Relaxed structures: InLiO

The amount of Co in InLiO was varied, by putting it in place of one Li atom in cells of 24 and 12 atoms. In each cell the atoms and the lattice relaxed.

Co substituting for Li in InLiO (P4/mmm), 12.5% Co, spin-polarized, relaxed in PBEsol (VASP):
{"group": "I4/mmm", "cell": {"a": 8.313, "c": 9.282}, "sites": [["Co", "2b", 0, 0, 0.5], ["In", "16n", 0, 0.2501, 0.2436], ["Li", "2a", 0, 0, 0], ["Li", "4c", 0, 0.5, 0], ["Li", "8h", 0.2497, 0.2497, 0.5], ["O", "8i", 0, 0.2577, 0], ["O", "8j", 0, 0.2266, 0.5]]}

Co substituting for Li in InLiO (P4/mmm), 25% Co, spin-polarized, relaxed in PBEsol (VASP):
{"group": "I4/mmm", "cell": {"a": 5.781, "c": 9.621}, "sites": [["Co", "2a", 0, 0, 0], ["In", "8f", 0.25, 0.25, 0.25], ["Li", "2b", 0, 0, 0.5], ["Li", "4c", 0, 0.5, 0], ["O", "8h", 0.2323, 0.2323, 0]]}
